Tetragonal InSn5GaBi from first principles

InSn5GaBi was built from In6GaBi (P4/mmm) by replacing 83.3% of the In by Sn in an ordered pattern.

Method
The geometry is from PBEsol (VASP, 450 eV cutoff) under symmetry constraints. Single-point runs followed with GAM (VASP). Values from the machine-learned potential MACE-MPA-0 follow a separate relaxation.

Computing times, on virtual CPUs of a shared Intel Xeon server
Method | k-points | One run
PBEsol (VASP) | 8×8×4 | 2.2 min on 2 CPUs
GAM (VASP) | 8×8×4 | 5.9 min on 1 CPU
MACE-MPA-0 | n/a | under 1 s on 1 CPU
One run is the wall time to compute the 8-atom cell from scratch, at fixed geometry with those k-points, plus any analysis of its bands, orbitals and charges, which differs between methods.

A machine-learned potential finds that this structure, once disturbed, distorts and gains at least 29 meV per atom. Optical values are for the mean permittivity over polarisations, from direct transitions, broadened by 0.1 eV or more, and lack excitons, local fields and phonons. They have a k-mesh of their own (12×12×6), which can leave them a few per cent off. Free electrons have Gaussian fillings of 0.2 eV here, and an assumed damping of 0.1 eV. In tests on known metals, the reflectance of orange or red light was typically 5 points off, but up to 30 in coloured ones such as copper and gold. In tests on known crystals, the index and extinction at 193 nm were typically 0.1 off, and at times 0.6. GAM is a nonseparable gradient functional of the Minnesota family, made for molecules, including those with transition metals. The density of states is a broadened average over interpolated bands, and can be 20% or more from the value at the Fermi level itself.

Structure
The crystal is tetragonal (P4/mmm). Its primitive cell in POSCAR format:
InSn5GaBi
1.0
0 0 4.8777
-4.8777 0 0
0 -8.692 0
Ga In Sn Bi
1 1 5 1
Direct
0.5 0.5 0
0 0 0
0 0 0.5
0 0.5 0.2332
0 0.5 0.7668
0.5 0 0.2332
0.5 0 0.7668
0.5 0.5 0.5

Properties
Property | PBEsol | MACE-MPA-0 | GAM
Formation energy (eV/atom) | 0.029 | 0.048 | n/a
Volume per atom (Å³) | 25.85 | 27.12 | n/a
Reflectance at 589 nm (%) | 87.1 | n/a | 90.6
Refractive index at 589 nm | 1.62 | n/a | 1.28
Extinction coefficient at 193 nm | 2.10 | n/a | 2.14
Density of states within 0.4 eV of E_F (states/eV per atom) | 0.55 | n/a | 0.55

It has no band gap in PBEsol. r2SCAN in the program VASP has no result, as it relaxes the crystal to another structure.

Stability
At 0 K, MACE-MPA-0 finds almost no stiffness against one strain. In PBEsol it is unstable against its elements.